Relaxed structures: Pb4SSe2Te

One point defect at a time was put into Pb4SSe2Te: Se vacancy; Pb-on-Te antisite; O interstitial. The perfect cell has 32 atoms. Its lattice was held, and the atoms relaxed.

Pb4SSe2Te (Cmmm), relaxed in r2SCAN+rVV10:
{"group": "Cmmm", "cell": {"a": 8.728, "b": 12.353, "c": 4.371}, "sites": [["Pb", "4g", 0.2329, 0, 0], ["Pb", "4j", 0, 0.2415, 0.5], ["S", "2d", 0, 0, 0.5], ["Se", "4e", 0.25, 0.25, 0], ["Te", "2c", 0, 0.5, 0.5]]}

A neutral Se vacancy in Pb4SSe2Te (Cmmm), 32-atom cell, relaxed in r2SCAN:
{"group": "C2/m", "cell": {"a": 17.57, "b": 8.793, "c": 15.22, "beta": 125.25}, "sites": [["Pb", "4i", 0.1082, 0, 0.24], ["Pb", "4i", 0.1172, 0.5, 0.749], ["Pb", "4i", 0.1177, 0.5, 0.2531], ["Pb", "4i", 0.1181, 0, 0.7494], ["Pb", "8j", 0.1185, 0.2486, 0.9896], ["Pb", "8j", 0.1215, 0.2498, 0.4924], ["S", "8j", 0.0012, 0.2492, 0.7483], ["Se", "2b", 0, 0.5, 0], ["Se", "2c", 0, 0, 0.5], ["Se", "2d", 0, 0.5, 0.5], ["Se", "4i", 0.2469, 0, 0.4953], ["Se", "4i", 0.247, 0.5, 0.9989], ["Te", "8j", 0.246, 0.2482, 0.2471]]}

A neutral Se vacancy in Pb4SSe2Te (Cmmm), 32-atom cell, relaxed in PBEsol:
{"group": "C2/m", "cell": {"a": 17.35, "b": 8.68, "c": 15.028, "beta": 125.26}, "sites": [["Pb", "4i", 0.108, 0, 0.7404], ["Pb", "4i", 0.117, 0.5, 0.7531], ["Pb", "4i", 0.1171, 0.5, 0.2489], ["Pb", "4i", 0.118, 0, 0.2494], ["Pb", "8j", 0.1181, 0.2481, 0.4889], ["Pb", "8j", 0.1214, 0.2499, 0.9924], ["S", "8j", 0.0011, 0.2496, 0.2484], ["Se", "2a", 0, 0, 0], ["Se", "2b", 0, 0.5, 0], ["Se", "2d", 0, 0.5, 0.5], ["Se", "4i", 0.2461, 0, 0.9937], ["Se", "4i", 0.2467, 0.5, 0.499], ["Te", "8j", 0.2462, 0.2485, 0.7472]]}

A neutral Se vacancy in Pb4SSe2Te (Cmmm), 32-atom cell, relaxed in r2SCAN+rVV10:
{"group": "C2/m", "cell": {"a": 17.455, "b": 8.741, "c": 15.125, "beta": 125.24}, "sites": [["Pb", "4i", 0.1072, 0, 0.7379], ["Pb", "4i", 0.1172, 0.5, 0.2491], ["Pb", "4i", 0.1175, 0.5, 0.7534], ["Pb", "4i", 0.1181, 0, 0.2495], ["Pb", "8j", 0.118, 0.247, 0.4896], ["Pb", "8j", 0.1215, 0.2498, 0.9923], ["S", "8j", 0.0013, 0.2491, 0.2485], ["Se", "2a", 0, 0, 0], ["Se", "2b", 0, 0.5, 0], ["Se", "2d", 0, 0.5, 0.5], ["Se", "4i", 0.2465, 0, 0.9945], ["Se", "4i", 0.2467, 0.5, 0.4989], ["Te", "8j", 0.246, 0.2482, 0.7473]]}

A neutral Pb-on-Te antisite in Pb4SSe2Te (Cmmm), 32-atom cell, spin-polarized, relaxed in r2SCAN:
{"group": "Fmmm", "cell": {"a": 8.793, "b": 17.57, "c": 24.858}, "sites": [["Pb", "4b", 0, 0, 0.5], ["Pb", "8i", 0, 0, 0.1282], ["Pb", "8i", 0, 0, 0.3691], ["Pb", "16k", 0.25, 0.1172, 0.25], ["Pb", "16m", 0, 0.2494, 0.1207], ["Pb", "16o", 0.2451, 0.1339, 0.5], ["S", "8h", 0, 0.2479, 0], ["S", "8i", 0, 0, 0.2519], ["Se", "32p", 0.2497, 0.125, 0.1255], ["Te", "4a", 0, 0, 0], ["Te", "8c", 0, 0.25, 0.25]]}

A neutral Pb-on-Te antisite in Pb4SSe2Te (Cmmm), 32-atom cell, spin-polarized, relaxed in PBEsol (doubtful):
{"group": "Fmmm", "cell": {"a": 8.68, "b": 17.35, "c": 24.543}, "sites": [["Pb", "4a", 0, 0, 0], ["Pb", "8i", 0, 0, 0.1285], ["Pb", "8i", 0, 0, 0.3701], ["Pb", "16k", 0.25, 0.1159, 0.25], ["Pb", "16m", 0, 0.2496, 0.3784], ["Pb", "16o", 0.2457, 0.1352, 0], ["S", "8h", 0, 0.2431, 0.5], ["S", "8i", 0, 0, 0.251], ["Se", "32p", 0.2499, 0.1255, 0.3747], ["Te", "4b", 0, 0, 0.5], ["Te", "8c", 0, 0.25, 0.25]]}

A neutral Pb-on-Te antisite in Pb4SSe2Te (Cmmm), 32-atom cell, spin-polarized, relaxed in r2SCAN+rVV10:
{"group": "Fmmm", "cell": {"a": 8.741, "b": 17.455, "c": 24.707}, "sites": [["Pb", "4a", 0, 0, 0], ["Pb", "8i", 0, 0, 0.1302], ["Pb", "8i", 0, 0, 0.3713], ["Pb", "16k", 0.25, 0.117, 0.25], ["Pb", "16m", 0, 0.2495, 0.3793], ["Pb", "16o", 0.2452, 0.1338, 0], ["S", "8h", 0, 0.2474, 0.5], ["S", "8i", 0, 0, 0.2483], ["Se", "32p", 0.2497, 0.125, 0.3745], ["Te", "4b", 0, 0, 0.5], ["Te", "8c", 0, 0.25, 0.25]]}

A neutral O interstitial in Pb4SSe2Te (Cmmm), 32-atom cell, relaxed in r2SCAN:
33
Lattice="0 0 8.7929 8.7848 0 4.3964 0 12.4292 -4.3964" pbc="T T T"
Pb 2.293 6.291 0.039
Se 2.121 3.196 0.104
Se 2.223 9.314 0.08
Se 6.62 9.369 0.11
Te 4.846 12.059 2.08
Pb 8.739 9.505 2.245
Pb 4.338 3.237 2.253
S 4.397 6.125 2.276
Te 8.767 6.248 2.267
Pb 4.227 9.017 2.287
S 0.166 0.04 2.356
Pb 6.857 0.16 4.178
Pb 2.129 0.098 4.426
Se 2.173 3.141 4.417
Se 6.584 3.111 4.425
Pb 2.309 6.27 4.483
Pb 6.418 6.261 4.484
Se 2.245 9.309 4.481
Se 6.652 9.304 4.477
S 0.167 -0.001 6.575
Pb 8.706 3.04 6.664
Pb 4.209 3.209 6.691
Te 8.775 6.231 6.677
S 4.373 6.274 6.679
Pb 4.366 9.259 6.656
Pb 8.738 9.44 6.653
O 3.456 0.967 6.92
Pb 2.101 0.21 8.727
Pb 6.868 0.046 8.829
Se 6.56 3.109 8.838
Pb 6.403 6.278 8.829
Te 4.496 0.014 10.961
Pb 8.711 3.104 10.997

A neutral O interstitial in Pb4SSe2Te (Cmmm), 32-atom cell, relaxed in PBEsol:
33
Lattice="0 0 8.6798 8.6748 0 4.3399 0 12.2716 -4.3399" pbc="T T T"
Se 2.085 3.163 0.096
Pb 2.274 6.195 0.056
Se 2.159 9.222 0.089
Se 6.484 9.291 0.14
Te 4.777 11.87 1.988
Pb 4.303 3.172 2.216
S 4.327 6.035 2.242
Te 8.643 6.178 2.24
Pb 8.646 9.381 2.243
S 0.164 0.055 2.26
Pb 4.184 8.881 2.297
Pb 6.849 0.154 4.154
Pb 2.141 0.089 4.382
Se 2.128 3.129 4.355
Se 6.478 3.088 4.378
Pb 2.282 6.178 4.433
Pb 6.333 6.164 4.433
Se 2.17 9.225 4.439
Se 6.524 9.198 4.422
S 0.16 0.006 6.453
Pb 8.623 3 6.573
Pb 4.201 3.187 6.593
S 4.301 6.192 6.593
Te 8.652 6.168 6.592
Pb 4.324 9.137 6.6
Pb 8.637 9.33 6.587
O 3.39 0.962 6.767
Pb 2.102 0.162 8.633
Pb 6.784 0.032 8.69
Se 6.463 3.085 8.722
Pb 6.321 6.182 8.736
Te 4.458 0.01 10.811
Pb 8.638 3.042 10.861

A neutral O interstitial in Pb4SSe2Te (Cmmm), 32-atom cell, relaxed in r2SCAN+rVV10:
33
Lattice="0 0 8.7415 8.7276 0 4.3707 0 12.3534 -4.3707" pbc="T T T"
Pb 2.283 6.243 0.047
Se 2.102 3.183 0.103
Se 2.189 9.275 0.078
Se 6.552 9.32 0.113
Te 4.798 11.989 2.054
Pb 4.323 3.207 2.236
Pb 8.699 9.442 2.241
S 0.165 0.046 2.312
S 4.357 6.085 2.258
Te 8.701 6.212 2.252
Pb 4.217 8.959 2.287
Pb 6.845 0.149 4.175
Pb 2.134 0.092 4.409
Se 2.15 3.137 4.389
Se 6.529 3.095 4.406
Se 6.582 9.251 4.444
Pb 2.295 6.224 4.458
Pb 6.375 6.211 4.459
Se 2.206 9.273 4.453
S 0.164 0.003 6.526
Pb 8.664 3.019 6.623
Pb 4.209 3.2 6.645
S 4.332 6.234 6.636
Te 8.709 6.2 6.635
Pb 4.352 9.201 6.629
Pb 8.693 9.385 6.621
O 3.406 0.976 6.852
Pb 2.098 0.183 8.691
Pb 6.825 0.038 8.773
Se 6.508 3.094 8.787
Pb 6.362 6.229 8.786
Te 4.475 0.014 10.896
Pb 8.68 3.07 10.938
